Relaxed structures: MoSi2

In strained MoSi2, one Mo atom in 9 was replaced by V, Mn or Nb. All runs used one cell of 27 atoms, in which the atoms and the lattice normal to the strained plane relaxed.

MoSi2 (Fmmm), under +0.75% of biaxial strain in the (110) plane, relaxed in PBE (Quantum ESPRESSO):
{"group": "Fmmm", "cell": {"a": 4.536, "b": 4.582, "c": 7.928}, "sites": [["Mo", "4a", 0, 0, 0], ["Si", "8i", 0, 0, 0.3353]]}

V substituting for Mo in MoSi2 (Fmmm), under +0.75% of biaxial strain in the (110) plane, 1 in 9, relaxed in PBE (Quantum ESPRESSO):
{"group": "Fmmm", "cell": {"a": 7.928, "b": 13.566, "c": 13.746}, "sites": [["Mo", "8h", 0, 0.1668, 0.5], ["Mo", "8i", 0, 0, 0.3332], ["Mo", "16m", 0, 0.167, 0.167], ["Si", "8g", 0.1682, 0, 0.5], ["Si", "16n", 0.1638, 0, 0.1652], ["Si", "16o", 0.1636, 0.165, 0], ["Si", "32p", 0.1652, 0.1665, 0.3335], ["V", "4a", 0, 0, 0]]}

Mn substituting for Mo in MoSi2 (Fmmm), under +0.75% of biaxial strain in the (110) plane, 1 in 9, spin-polarized, relaxed in PBE (Quantum ESPRESSO):
{"group": "Fmmm", "cell": {"a": 7.928, "b": 13.53, "c": 13.746}, "sites": [["Mn", "4a", 0, 0, 0], ["Mo", "8h", 0, 0.1663, 0.5], ["Mo", "8i", 0, 0, 0.3341], ["Mo", "16m", 0, 0.1665, 0.1666], ["Si", "8g", 0.1665, 0, 0.5], ["Si", "16n", 0.1629, 0, 0.165], ["Si", "16o", 0.1625, 0.1645, 0], ["Si", "32p", 0.1654, 0.1665, 0.3336]]}

Nb substituting for Mo in MoSi2 (Fmmm), under +0.75% of biaxial strain in the (110) plane, 1 in 9, relaxed in PBE (Quantum ESPRESSO):
{"group": "Fmmm", "cell": {"a": 7.928, "b": 13.656, "c": 13.746}, "sites": [["Mo", "8h", 0, 0.167, 0.5], ["Mo", "8i", 0, 0, 0.3329], ["Mo", "16m", 0, 0.1672, 0.1673], ["Nb", "4a", 0, 0, 0], ["Si", "8g", 0.1642, 0, 0.5], ["Si", "16n", 0.1657, 0, 0.1678], ["Si", "16o", 0.1658, 0.1678, 0], ["Si", "32p", 0.165, 0.1666, 0.3334]]}
